W2Ni6MgZn3 (I4mm)

This crystal was derived from WNi3Zn2 (P4/mmm) by replacing 25% of the Zn by Mg in an ordered pattern.

How was it computed?
We optimised the atoms and lattice with plane-wave r2SCAN in our DFT code, keeping the symmetry. For comparison we relaxed it with PBEsol (our DFT code) and the machine-learned potential MACE-MPA-0.

Computing times, on virtual CPUs of a shared AMD EPYC server
Method | k-points | One run
r2SCAN (our DFT code) | 8×8×8 | 2 min on 1 CPU
r2SCAN (VASP) | 8×8×8 | not given
PBEsol (our DFT code) | 8×8×8 | 93 s on 1 CPU
MS-B86bl (VASP) | 8×8×8 | not given
MACE-MPA-0 | n/a | under 1 s on 1 CPU
One run is the wall time to compute the 12-atom cell from scratch, at fixed geometry with those k-points, plus any analysis of its bands, orbitals and charges, which differs between methods.

The properties listed below are for a state with no moment on Ni. The density of states is a broadened average over interpolated bands, and can be 20% or more from the value at the Fermi level itself. The k-mesh alone can make changes of about 3% in the density of states, so its trend here is hardly resolved.

Where are the atoms?
data_W2Ni6MgZn3
_symmetry_space_group_name_H-M 'I4mm'
_symmetry_Int_Tables_number 107
_cell_length_a 3.784
_cell_length_b 3.784
_cell_length_c 20.709
_cell_angle_alpha 90
_cell_angle_beta 90
_cell_angle_gamma 90
loop_
_atom_site_label
_atom_site_fract_x
_atom_site_fract_y
_atom_site_fract_z
Ni1 0 0.5 0.254
Ni2 0 0.5 0.0846
Ni3 0 0.5 0.411
Mg1 0 0 0.1702
Zn1 0 0 0.671
Zn2 0 0 0.3312
Zn3 0 0 0.8312
W1 0 0 0.9983
W2 0 0 0.4988

What is known of its stability?
At 0 K, r2SCAN finds no imaginary vibration at the zone centre. Its r2SCAN energy of mixing from WNi3Zn2 and WNi3Mg2 in the P4/mmm structure is −9 meV/atom.

What does the calculation predict?
Property | r2SCAN | PBEsol | MACE-MPA-0
Formation energy (eV/atom) | −0.121 | −0.164 | −0.141
Volume per atom (Å³) | 12.36 | 12.26 | 12.77
Bulk modulus (GPa) | n/a | 180 | 152
Density of states within 0.4 eV of E_F (states/eV per atom) | 0.51 | 0.53 | n/a
Shear modulus (GPa) | n/a | 88 | 66
Debye temperature from elasticity (K) | n/a | 414 | 363

It has no band gap in r2SCAN, and the states at the Fermi level are mainly Ni d and W d.